Relaxed structures: IrCo2NiAl4

In IrCo2NiAl4, one Ni atom in 4 was replaced by Fe, Zn or Pd. All runs used one cell of 32 atoms, in which the atoms and the lattice relaxed.

IrCo2NiAl4 (P4/mmm), spin-polarized, relaxed in PBEsol (VASP):
{"group": "P4/mmm", "cell": {"a": 2.903, "c": 11.356}, "sites": [["Al", "2g", 0, 0, 0.1236], ["Al", "2g", 0, 0, 0.3638], ["Co", "2h", 0.5, 0.5, 0.2424], ["Ir", "1d", 0.5, 0.5, 0.5], ["Ni", "1c", 0.5, 0.5, 0]]}

Fe substituting for Ni in IrCo2NiAl4 (P4/mmm), 1 in 4, spin-polarized, relaxed in PBEsol (VASP):
{"group": "I4/mmm", "cell": {"a": 5.784, "c": 22.819}, "sites": [["Al", "16m", 0.2477, 0.2477, 0.4385], ["Al", "16m", 0.2495, 0.2495, 0.182], ["Co", "4e", 0, 0, 0.1206], ["Co", "4e", 0, 0, 0.3775], ["Co", "8g", 0, 0.5, 0.1219], ["Fe", "2b", 0, 0, 0.5], ["Ir", "4d", 0, 0.5, 0.25], ["Ir", "4e", 0, 0, 0.25], ["Ni", "2a", 0, 0, 0], ["Ni", "4c", 0, 0.5, 0]]}

Zn substituting for Ni in IrCo2NiAl4 (P4/mmm), 1 in 4, spin-polarized, relaxed in PBEsol (VASP):
{"group": "I4/mmm", "cell": {"a": 5.804, "c": 23.018}, "sites": [["Al", "16m", 0.2436, 0.2436, 0.0637], ["Al", "16m", 0.2486, 0.2486, 0.3174], ["Co", "4e", 0, 0, 0.1239], ["Co", "4e", 0, 0, 0.379], ["Co", "8g", 0, 0.5, 0.1222], ["Ir", "4d", 0, 0.5, 0.25], ["Ir", "4e", 0, 0, 0.2497], ["Ni", "2a", 0, 0, 0], ["Ni", "4c", 0, 0.5, 0], ["Zn", "2b", 0, 0, 0.5]]}

Pd substituting for Ni in IrCo2NiAl4 (P4/mmm), 1 in 4, spin-polarized, relaxed in PBEsol (VASP):
{"group": "I4/mmm", "cell": {"a": 5.819, "c": 22.904}, "sites": [["Al", "16m", 0.2447, 0.2447, 0.0635], ["Al", "16m", 0.2492, 0.2492, 0.3175], ["Co", "4e", 0, 0, 0.1233], ["Co", "4e", 0, 0, 0.3781], ["Co", "8g", 0, 0.5, 0.1221], ["Ir", "4d", 0, 0.5, 0.25], ["Ir", "4e", 0, 0, 0.25], ["Ni", "2a", 0, 0, 0], ["Ni", "4c", 0, 0.5, 0], ["Pd", "2b", 0, 0, 0.5]]}
